Relaxed structures: Ga2AlN2P

In Ga2AlN2P, every P atom was replaced by As or Sb. Each began in the structure of Ga2AlN2P, and the atoms and the lattice relaxed within its symmetry.

Ga2AlN2As (P3m1), relaxed in r2SCAN (VASP):
{"group": "P3m1", "cell": {"a": 3.395, "c": 8.662}, "sites": [["Al", "1a", 0, 0, 0.0432], ["As", "1a", 0, 0, 0.7598], ["Ga", "1b", "1/3", "2/3", 0.6207], ["Ga", "1c", "2/3", "1/3", 0.3304], ["N", "1b", "1/3", "2/3", 0.3955], ["N", "1c", "2/3", "1/3", 0.1004]]}

Ga2AlN2As (P3m1), relaxed in PBEsol (VASP):
{"group": "P3m1", "cell": {"a": 3.347, "c": 8.795}, "sites": [["Al", "1a", 0, 0, 0.0466], ["As", "1a", 0, 0, 0.7637], ["Ga", "1b", "1/3", "2/3", 0.6145], ["Ga", "1c", "2/3", "1/3", 0.3287], ["N", "1b", "1/3", "2/3", 0.3944], ["N", "1c", "2/3", "1/3", 0.1021]]}

Ga2AlN2Sb (P3m1), unstable to distortion according to a learned potential, relaxed in r2SCAN (VASP):
{"group": "P3m1", "cell": {"a": 3.132, "c": 11.615}, "sites": [["Al", "1a", 0, 0, 0.0815], ["Ga", "1b", "1/3", "2/3", 0.5318], ["Ga", "1c", "2/3", "1/3", 0.3029], ["N", "1b", "1/3", "2/3", 0.3583], ["N", "1c", "2/3", "1/3", 0.1316], ["Sb", "1a", 0, 0, 0.8439]]}

Ga2AlN2Sb (P3m1), unstable to distortion according to a learned potential, relaxed in PBEsol (VASP):
{"group": "P3m1", "cell": {"a": 3.13, "c": 11.155}, "sites": [["Al", "1a", 0, 0, 0.0764], ["Ga", "1b", "1/3", "2/3", 0.5451], ["Ga", "1c", "2/3", "1/3", 0.307], ["N", "1b", "1/3", "2/3", 0.3641], ["N", "1c", "2/3", "1/3", 0.129], ["Sb", "1a", 0, 0, 0.8283]]}

Ga2AlN2As (P3m1), held on the lattice of Ga2AlN2P, relaxed in r2SCAN (VASP):
{"group": "P3m1", "cell": {"a": 3.363, "c": 8.458}, "sites": [["Al", "1a", 0, 0, 0.0437], ["As", "1a", 0, 0, 0.761], ["Ga", "1b", "1/3", "2/3", 0.6213], ["Ga", "1c", "2/3", "1/3", 0.3309], ["N", "1b", "1/3", "2/3", 0.3939], ["N", "1c", "2/3", "1/3", 0.0992]]}

Ga2AlN2As (P3m1), held on the lattice of Ga2AlN2P, relaxed in PBEsol (VASP):
{"group": "P3m1", "cell": {"a": 3.347, "c": 8.488}, "sites": [["Al", "1a", 0, 0, 0.0475], ["As", "1a", 0, 0, 0.7639], ["Ga", "1b", "1/3", "2/3", 0.6167], ["Ga", "1c", "2/3", "1/3", 0.3301], ["N", "1b", "1/3", "2/3", 0.3921], ["N", "1c", "2/3", "1/3", 0.0996]]}

Ga2AlN2As (P3m1), held on the lattice of Ga2AlN2P, relaxed in TM (VASP):
{"group": "P3m1", "cell": {"a": 3.343, "c": 8.499}, "sites": [["Al", "1a", 0, 0, 0.0476], ["As", "1a", 0, 0, 0.7652], ["Ga", "1b", "1/3", "2/3", 0.6173], ["Ga", "1c", "2/3", "1/3", 0.3293], ["N", "1b", "1/3", "2/3", 0.3921], ["N", "1c", "2/3", "1/3", 0.0984]]}
